Relaxed structures: Co2NiAgAl4

A uniaxial stress strained Co2NiAgAl4 along [100]. Positive strain is tensile. Indices refer to the conventional cell of the ordered crystal (Pmmm). On the tetragonal axes of the simpler crystal in which Co and Ni aren't told apart, [100] is of the type <001>. The atoms and the rest of the lattice relaxed, so that the only stress is the imposed one.

Co2NiAgAl4 (Pmmm), -0.5% uniaxial strain along [100], spin-polarized, relaxed in PBEsol (VASP):
{"group": "Pmmm", "cell": {"a": 2.863, "b": 5.783, "c": 6.045}, "sites": [["Ag", "1d", 0.5, 0, 0.5], ["Al", "4u", 0, 0.263, 0.2293], ["Co", "1b", 0.5, 0, 0], ["Co", "1f", 0.5, 0.5, 0], ["Ni", "1h", 0.5, 0.5, 0.5]]}

Co2NiAgAl4 (Pmmm), -1% uniaxial strain along [100], spin-polarized, relaxed in PBEsol (VASP):
{"group": "Pmmm", "cell": {"a": 2.848, "b": 5.781, "c": 6.072}, "sites": [["Ag", "1d", 0.5, 0, 0.5], ["Al", "4u", 0, 0.263, 0.2291], ["Co", "1b", 0.5, 0, 0], ["Co", "1f", 0.5, 0.5, 0], ["Ni", "1h", 0.5, 0.5, 0.5]]}

Co2NiAgAl4 (Pmmm), -1.5% uniaxial strain along [100], spin-polarized, relaxed in PBEsol (VASP):
{"group": "Pmmm", "cell": {"a": 2.834, "b": 5.774, "c": 6.106}, "sites": [["Ag", "1d", 0.5, 0, 0.5], ["Al", "4u", 0, 0.2629, 0.2287], ["Co", "1b", 0.5, 0, 0], ["Co", "1f", 0.5, 0.5, 0], ["Ni", "1h", 0.5, 0.5, 0.5]]}

Co2NiAgAl4 (Pmmm), -1.5% uniaxial strain along [100], other dimensions held, spin-polarized, relaxed in PBEsol (VASP):
{"group": "Pmmm", "cell": {"a": 2.834, "b": 5.784, "c": 6.021}, "sites": [["Ag", "1d", 0.5, 0, 0.5], ["Al", "4u", 0, 0.2632, 0.2297], ["Co", "1b", 0.5, 0, 0], ["Co", "1f", 0.5, 0.5, 0], ["Ni", "1h", 0.5, 0.5, 0.5]]}
